Orthorhombic Gd4N2Se3 from first principles

The starting structure is that of La4N2S3 (Pnnm), with La replaced by Gd, and S replaced by Se.

Method
VASP relaxed the atoms and the lattice in PBE+U, with PBE PAW potentials (N, Se, Gd), a 520 eV cutoff, Gaussian smearing of 0.05 eV, U = 6 eV on Gd f and 3×2×6 k-points along the computed cell's own vectors. The spins are collinear and spin–orbit coupling is left out, so no moment has an orbital part. An atom's moment is the part within a sphere round it, so the atoms' moments needn't add up to the cell's. In a test, a search of spin orders like the one below ended with antiparallel spins for three in four known antiferromagnets, and with parallel ones for seven in eight ferromagnets.

Computing times, on virtual CPUs of a shared Intel Xeon server
Method | k-points | Work | Runs | Total CPU time
PBE+U (VASP) | 3×2×6 | 1 cell of 18 atoms, relaxed | 7 | 24 h
A total includes any relaxation, mostly from another method's geometry, and further runs for band edges, spin states, other properties or references, whose cells and meshes can differ.

The PBE+U formation energy is against the pure elements, each relaxed by the same method. It includes the fitted corrections of Wang et al. (2021) that the Materials Project uses: −0.361 eV for each N and −0.472 eV for each Se. In a test on known compounds, such values lay typically 0.05 eV per atom from measured enthalpies, and over 0.18 in one case of ten. It doesn't show whether the crystal is stable against other compounds.

Results
Property | Method and value
Net spin moment of the 18-atom cell | PBE+U gives 0.00 μB
Formation energy | PBE+U gives −1.979 eV/atom
Volume | PBE+U gives 23.38 Å³ per atom

In PBE+U the state given has antiparallel spins that cancel, and a gap at the computed k-points. Its spins started with sizes of 7 μB on Gd. The crystal was first relaxed from a start with parallel spins, and two other patterns of signs were then tried at that geometry. The lower lay 2 meV per atom of Gd below the first state, so it was relaxed in its turn and is the one given. The first had parallel spins, with a net moment of 56.00 μB for this cell. So small a difference leaves the true order open. The relaxation kept the symmetry of the atoms and their starting spins. Any distortions of under 0.02 Å were then averaged out.

Structure
The crystal is orthorhombic (Pnnm). Its 18-atom cell in fractional coordinates:
a, b, c = 7.006, 15.229, 3.944 Å; α, β, γ = 90°, 90°, 90°
N 0.8802 0.5814 0
N 0.6198 0.0814 0.5
N 0.1198 0.4186 0
N 0.3802 0.9186 0.5
Se 0.1918 0.7062 0.5
Se 0.3082 0.2062 0
Se 0.6918 0.7938 0
Se 0 0 0
Se 0.8082 0.2938 0.5
Se 0.5 0.5 0.5
Gd 0.2882 0.8495 0
Gd 0.2118 0.3495 0.5
Gd 0.7032 0.9366 0.5
Gd 0.7882 0.6505 0.5
Gd 0.2032 0.5634 0
Gd 0.7968 0.4366 0
Gd 0.2968 0.0634 0.5
Gd 0.7118 0.1505 0

Spin moments in μB, in the same order of atoms:
PBE+U: 0.00 0.00 0.00 0.00 0.00 0.00 0.00 0.01 0.00 0.01 6.86 6.86 −6.86 6.86 −6.86 −6.86 −6.86 6.86